Relaxed structures: CaNi2As2

Films of CaNi2As2 with (100) faces were cut to different thicknesses. Each has the bulk's composition, and bare surfaces. Indices refer to the conventional cell of the ordered crystal (I4/mmm). The in-plane lattice was held at the bulk's, and all atoms relaxed.

The (100) surface of CaNi2As2 (I4/mmm), 4.1 Å film, relaxed in PBE (VASP):
10
Lattice="4.1016 0 0 0 10.0107 0 0 0 15.0504" pbc="T T F"
As 2.051 2.009 5.983
As 2.051 8.001 5.983
Ni 0 2.644 6.781
Ni 0 7.366 6.781
Ca 2.051 5.005 7.319
Ca 0 0 7.732
Ni 2.051 2.361 8.269
Ni 2.051 7.65 8.269
As 0 2.996 9.067
As 0 7.015 9.067
